Orthorhombic Mg2CdS2Se from first principles

The starting structure is a calculated one from the Alexandria database (agm004751302).

Method
Structure relaxed by HSE06 in our DFT code. Also run on that structure: OFR2 (VASP). Relaxed separately: r2SCAN (our DFT code) and the machine-learned potential MACE-MPA-0+D3(BJ).

Computing times, on virtual CPUs of a shared AMD EPYC server
Method | k-points | One run
HSE06 (our DFT code) | 4×4×4 | 2 min on 4 CPUs
HSE06 (VASP) | 3×3×3 | not given
r2SCAN (our DFT code) | 4×4×4 | 1.8 min on 1 CPU
OFR2 (VASP) | 4×4×4 | not given
r2SCAN+D4 (VASP) | 4×4×4 | not given
HISS (our DFT code) | 2×2×2 | 58 s on 1 CPU
G0W0@PBEsol (VASP) | 3×3×3 | not given
MACE-MPA-0+D3(BJ) | n/a | under 1 s on 1 CPU
One run is the wall time to compute the 12-atom cell from scratch, at fixed geometry with those k-points, plus any analysis of its bands, orbitals and charges, which differs between methods. Semilocal runs correct the energies, forces and stresses of HSE06 (VASP) for a coarse k-mesh, and a single run's time leaves them out.

The formation energy's elemental references include the S8 molecule. OFR2 is an orbital-free form of r2SCAN, made for metals, which takes the density's Laplacian in place of the kinetic energy density. OFR2 typically makes a semiconductor's gap 1.0 eV too narrow.

Structure
Orthorhombic, Cmc21 (No. 36), with a = 12.427 Å, b = 7.145 Å, c = 6.672 Å
Mg 8b (0.1740, 0.160, 0.000)
S 8b (0.3266, 0.340, 0.132)
Se 4a (0, 0.321, 0.118)
Cd 4a (0, 0.680, 0.017)

Mg has 3 S at 2.45 to 2.46 and 1 Se at 2.57 Å; Cd has 2 S at 2.56 and 2 Se at 2.65 to 2.66 Å.

Properties
Band gap (eV): HSE06 gives 3.38, r2SCAN gives 2.95, OFR2 gives 2.49
Formation energy (eV/atom): HSE06 gives −1.282, r2SCAN gives −1.344, MACE-MPA-0+D3(BJ) gives −1.169
Volume per atom (Å³): HSE06 gives 24.68, r2SCAN gives 24.63, MACE-MPA-0+D3(BJ) gives 24.53
Bulk modulus (GPa): MACE-MPA-0+D3(BJ) gives 53
Harmonic-mean electron mass (m_e): r2SCAN gives 0.243, OFR2 gives 0.228
Harmonic-mean hole mass (m_e): r2SCAN gives 0.69, OFR2 gives 0.65
Shear modulus (GPa): MACE-MPA-0+D3(BJ) gives 15
Debye temperature from elasticity (K): MACE-MPA-0+D3(BJ) gives 242

In HSE06 the gap is direct; the valence edge is mainly S p and Se p.

Stability
At 0 K, PBEsol in our DFT code finds no imaginary vibration at the zone centre.